NbMnCoIn (F-43m)

This crystal was modelled from NbMnCoAl (F-43m; itself made from TaFe2Al by substitution) by replacing Al by In.

PBEsol: plane-wave DFT, gave the structure
SevenNet-l3i5: machine-learned potential, relaxed for itself
r2SCAN: meta-GGA DFT, at the PBEsol geometry

Computing times, on virtual CPUs of a shared Intel Xeon (Granite Rapids) server
Method | k-points | One run
PBEsol | 11×11×11 | 27 s on 1 CPU
r2SCAN | 11×11×11 | 2.9 min on 1 CPU
HSE06 | 6×6×6 | 3.1 min on 1 CPU
SevenNet-l3i5 | n/a | under 1 s on 1 CPU
One run is the wall time to compute the 4-atom cell from scratch, at fixed geometry with those k-points, plus any analysis of its bands, orbitals and charges, which differs between methods.

The density of states is a broadened average over interpolated bands, and can be 20% or more from the value at the Fermi level itself. The properties listed below are for a state with no moment on Co or Mn. The formation energy's elemental references include antiferromagnetic fcc Mn. The Fermi velocity is from interpolated bands, which at times puts it 10 to 20% too low.

The crystal is cubic (F-43m). Its primitive cell in fractional coordinates:
a, b, c = 4.301, 4.301, 4.301 Å; α, β, γ = 60°, 60°, 60°
In 0.5 0.5 0.5
Mn 0.75 0.75 0.75
Co 0.25 0.25 0.25
Nb 0 0 0

Formation energy (eV/atom): PBEsol gives 0.003, SevenNet-l3i5 gives −0.073
Volume per atom (Å³): PBEsol gives 14.06, SevenNet-l3i5 gives 14.76
Bulk modulus (GPa): PBEsol gives 205, SevenNet-l3i5 gives 144
Density of states at E_F (states/eV per atom): PBEsol gives 0.22, r2SCAN gives 0.06
Shear modulus (GPa): PBEsol gives 91, SevenNet-l3i5 gives 26
Debye temperature from elasticity (K): PBEsol gives 428, SevenNet-l3i5 gives 235
Highest phonon at Γ (cm⁻¹): PBEsol gives 249, SevenNet-l3i5 gives 220
Mean Fermi velocity (10⁵ m/s): PBEsol gives 1.6

It has no band gap in PBEsol, and the states at the Fermi level are mainly Co d and Mn d.

At 0 K, PBEsol finds no imaginary vibration at the zone centre.